Relaxed structures: Cd2Zn2STe3

In Cd2Zn2STe3, one Zn atom in 8 (next to 4 Te) was replaced by Al or In. All runs used one cell of 32 atoms, in which the atoms and the lattice relaxed.

Cd2Zn2STe3 (Pm), relaxed in r2SCAN:
{"group": "Pm", "cell": {"a": 7.142, "b": 4.35, "c": 7.536, "beta": 90.09}, "sites": [["Cd", "1a", 0.5089, 0, 0.1888], ["Cd", "1b", 0.5079, 0.5, 0.6429], ["S", "1b", 0.6397, 0.5, 0.329], ["Te", "1a", 0.1102, 0, 0.1749], ["Te", "1a", 0.6414, 0, 0.8372], ["Te", "1b", 0.114, 0.5, 0.6594], ["Zn", "1a", 0.0097, 0, 0.8351], ["Zn", "1b", 0.9683, 0.5, 0.3327]]}

Cd2Zn2STe3 (Pm), relaxed in PBEsol:
{"group": "Pm", "cell": {"a": 7.075, "b": 4.31, "c": 7.468, "beta": 90.1}, "sites": [["Cd", "1a", 0.5082, 0, 0.1889], ["Cd", "1b", 0.5082, 0.5, 0.6428], ["S", "1b", 0.6384, 0.5, 0.3286], ["Te", "1a", 0.1102, 0, 0.1753], ["Te", "1a", 0.6417, 0, 0.8376], ["Te", "1b", 0.1144, 0.5, 0.659], ["Zn", "1a", 0.011, 0, 0.8352], ["Zn", "1b", 0.9678, 0.5, 0.3325]]}

Al substituting for Zn (next to 4 Te) in Cd2Zn2STe3 (Pm), 1 in 8, relaxed in r2SCAN:
32
Lattice="-7.1178 0 7.5865 7.1029 0 7.5725 -7.1103 8.7979 0.007" pbc="T T T"
Te -2.578 4.399 1.225
Zn 0.085 0 1.273
Te -6.301 6.607 2.604
Cd -3.468 2.198 2.69
Cd -3.477 6.572 2.721
S -2.584 2.211 5.079
Zn -0.244 2.241 5.055
S -9.695 6.587 5.086
Zn -7.354 6.557 5.062
S -2.576 6.608 5.096
Cd -3.464 0 6.076
Cd 3.653 0 6.139
Cd -3.481 4.406 6.122
Te 0.754 0 6.264
Te -6.342 4.388 6.262
Te 0.768 4.41 6.255
Te -2.572 0 8.806
Al 0.07 0 8.849
Te 4.54 0 8.812
Zn -7.055 4.355 8.825
Te -2.585 4.399 8.804
Zn 0.055 4.443 8.818
Te -6.308 2.191 10.183
Te 0.777 2.215 10.164
Te -6.334 6.583 10.171
Cd -3.484 2.226 10.301
Cd -3.476 6.6 10.27
S -2.584 2.19 12.675
Zn -0.241 2.182 12.687
Zn -7.351 6.616 12.694
Cd -3.489 4.392 13.701
Te 0.78 0 13.86

Al substituting for Zn (next to 4 Te) in Cd2Zn2STe3 (Pm), 1 in 8, relaxed in PBEsol:
32
Lattice="-7.0458 0 7.5252 7.0334 0 7.5135 -7.0396 8.7154 0.0059" pbc="T T T"
Te -2.55 4.358 1.211
Zn 0.094 0 1.259
Te -6.235 6.545 2.584
Cd -3.431 2.177 2.668
Cd -3.437 6.511 2.699
S -2.569 2.19 5.038
Zn -0.243 2.218 5.015
S -9.609 6.526 5.044
Zn -7.283 6.497 5.021
S -2.562 6.545 5.057
Cd -3.431 0 6.03
Cd 3.612 0 6.091
Cd -3.449 4.364 6.075
Te 0.75 0 6.196
Te -6.278 4.349 6.209
Te 0.762 4.367 6.203
Te -2.554 0 8.732
Te 4.497 0 8.738
Te -2.556 4.358 8.731
Zn 0.066 4.4 8.745
Al 0.085 0 8.778
Zn -6.973 4.315 8.751
Te -6.242 2.171 10.103
Te 0.776 2.206 10.097
Te -6.264 6.509 10.103
Cd -3.443 2.204 10.219
Cd -3.437 6.538 10.187
S -2.568 2.171 12.577
Zn -0.241 2.161 12.59
Zn -7.28 6.554 12.596
Cd -3.455 4.352 13.595
Te 0.775 0 13.747

In substituting for Zn (next to 4 Te) in Cd2Zn2STe3 (Pm), 1 in 8, relaxed in r2SCAN:
32
Lattice="-7.1183 0 7.6483 7.1168 0 7.647 -7.1175 8.8024 0.0006" pbc="T T T"
Te -2.573 4.417 1.229
Zn 0.029 0 1.262
Te -6.323 6.613 2.574
Cd -3.449 2.232 2.737
Cd -3.492 6.584 2.747
Zn -0.238 2.252 5.033
Zn -7.356 6.55 5.034
S -2.576 2.205 5.132
S -9.694 6.598 5.133
S -2.581 6.588 5.135
Te 0.811 0 6.052
Cd -3.486 0 6.173
Cd 3.672 0 6.17
Cd -3.491 4.395 6.196
Te -6.346 4.429 6.339
Te 0.772 4.374 6.339
Te -2.642 0 8.89
In 0.241 0 8.904
Te 4.485 0 8.891
Zn -7.06 4.356 8.901
Te -2.573 4.386 8.877
Zn 0.057 4.447 8.9
Te -6.324 2.189 10.221
Cd -3.492 2.219 10.394
Te 0.838 2.4 10.402
Te -6.279 6.403 10.402
Cd -3.45 6.57 10.384
S -2.581 2.214 12.782
Zn -0.24 2.226 12.842
Zn -7.358 6.576 12.843
Cd -3.491 4.408 13.844
Te 0.758 0 13.971

In substituting for Zn (next to 4 Te) in Cd2Zn2STe3 (Pm), 1 in 8, relaxed in PBEsol:
32
Lattice="-7.0466 0 7.5803 7.045 0 7.579 -7.0458 8.7215 0.0007" pbc="T T T"
Te -2.547 4.376 1.215
Zn 0.04 0 1.252
Te -6.255 6.552 2.557
Cd -3.412 2.211 2.712
Cd -3.451 6.523 2.723
Zn -0.239 2.237 4.992
Zn -7.285 6.485 4.992
S -2.562 2.185 5.089
S -9.608 6.537 5.09
S -2.566 6.53 5.092
Te 0.799 0 5.998
Cd -3.45 0 6.118
Cd 3.628 0 6.12
Cd -3.458 4.355 6.14
Te 0.765 4.339 6.274
Te -6.28 4.383 6.274
Te -2.616 0 8.808
In 0.251 0 8.825
Te 4.441 0 8.811
Zn -6.98 4.315 8.814
Te -2.548 4.346 8.795
Zn 0.066 4.407 8.814
Te -6.256 2.17 10.137
Cd -3.452 2.198 10.302
Te 0.831 2.379 10.312
Te -6.215 6.343 10.312
Cd -3.413 6.511 10.292
S -2.567 2.191 12.672
Zn -0.242 2.197 12.729
Zn -7.288 6.524 12.729
Cd -3.458 4.366 13.72
Te 0.754 0 13.847
